Ni2AuIn2 (P4/mbm)

The starting structure is a calculated one from the Alexandria database (agm003003885).

How was it computed?
r2SCAN: meta-GGA DFT (our DFT code), gave the structure
HSE06: hybrid DFT (our DFT code), at the r2SCAN geometry
PBEsol: plane-wave DFT (our DFT code), relaxed for itself

Computing times, on virtual CPUs of a shared AMD EPYC server
Method | k-points | One run
r2SCAN (our DFT code) | 5×5×10 | 71 s on 1 CPU
r2SCAN (VASP) | 5×5×10 | not given
PBEsol (our DFT code) | 5×5×10 | 44 s on 1 CPU
r2SCAN+rVV10 (our DFT code) | 5×5×10 | 73 s on 2 CPUs
HSE06 (our DFT code) | 5×5×10 | 72 s on 8 CPUs
One run is the wall time to compute the 10-atom cell from scratch, at fixed geometry with those k-points, plus any analysis of its bands, orbitals and charges, which differs between methods.

The properties listed below are for a state with no moment on Ni. HSE06 tends to make a metal's bands too wide and its moments too large, so a GGA is often nearer to measurement. The density of states is a broadened average over interpolated bands, and can be 20% or more from the value at the Fermi level itself.

What does the calculation predict?
Property | Method and value
Formation energy (eV/atom) | r2SCAN gives −0.126, PBEsol gives −0.143
Volume per atom (Å³) | r2SCAN gives 16.00, PBEsol gives 15.71
Bulk modulus (GPa) | PBEsol gives 131
Density of states at E_F (states/eV per atom) | r2SCAN gives 0.51, HSE06 gives 0.37, PBEsol gives 0.52
Shear modulus (GPa) | PBEsol gives 38
Debye temperature from elasticity (K) | PBEsol gives 242

It has no band gap in r2SCAN. It has none in HSE06 either. The machine-learned potential MACE-MPA-0 disagrees on the bulk modulus, giving 93 GPa.

What is known of its stability?
At 0 K, PBEsol finds no imaginary vibration at the zone centre, though the machine-learned potential MACE-MPA-0 finds a vibration that is very soft or unstable.

Where are the atoms?
data_Ni2AuIn2
_symmetry_space_group_name_H-M 'P4/mbm'
_symmetry_Int_Tables_number 127
_cell_length_a 6.921
_cell_length_b 6.921
_cell_length_c 3.341
_cell_angle_alpha 90
_cell_angle_beta 90
_cell_angle_gamma 90
loop_
_atom_site_label
_atom_site_fract_x
_atom_site_fract_y
_atom_site_fract_z
Ni1 0.3698 0.1302 0
In1 0.1669 0.3331 0.5
Au1 0 0 0